Crystal record: BaSrGe4 (P2/m)

BaSrGe4 was derived from BaSi2 (P-3m1) by replacing 50% of the Ba by Sr in an ordered pattern, then replacing Si by Ge.

We optimised the atoms and lattice with plane-wave r2SCAN in VASP, keeping the symmetry. For comparison we relaxed it with PBEsol (GPAW) and the machine-learned potential SevenNet-0.

Computing times, on virtual CPUs of a shared Intel Xeon server
Method | k-points | One run
r2SCAN (VASP) | 7×9×5 | not given
r2SCAN (GPAW) | 7×9×5 | 92 s on 8 CPUs
PBEsol (GPAW) | 7×9×5 | 2.1 min on 2 CPUs
SevenNet-0 | n/a | under 1 s on 1 CPU
One run is the wall time to compute the 6-atom cell from scratch, at fixed geometry with those k-points, plus any analysis of its bands, orbitals and charges, which differs between methods.

The density of states is a broadened average over interpolated bands, and can be 20% or more from the value at the Fermi level itself.

The crystal is monoclinic (P2/m). Its primitive cell in extended XYZ format, in Å:
6
Lattice="0 0.0102 5.2771 -4.1868 0 0 0 -7.2366 -0.0131" pbc="T T T"
Ge 0 -4.861 2.211
Ge -2.093 -1.159 2.097
Ge -2.093 -6.068 3.167
Ge 0 -2.366 3.053
Sr 0 0 0
Ba -2.093 -3.618 -0.007

Property | Method and value
Formation energy (eV/atom) | r2SCAN gives −0.588, PBEsol gives −0.544, SevenNet-0 gives −0.544
Volume per atom (Å³) | r2SCAN gives 26.65, PBEsol gives 26.03, SevenNet-0 gives 27.56
Bulk modulus (GPa) | SevenNet-0 gives 41
Density of states at E_F (states/eV per atom) | r2SCAN gives 0.09, PBEsol gives 0.13

It has no band gap in r2SCAN.

At 0 K, SevenNet-0 finds no imaginary vibration in a supercell of 24 atoms.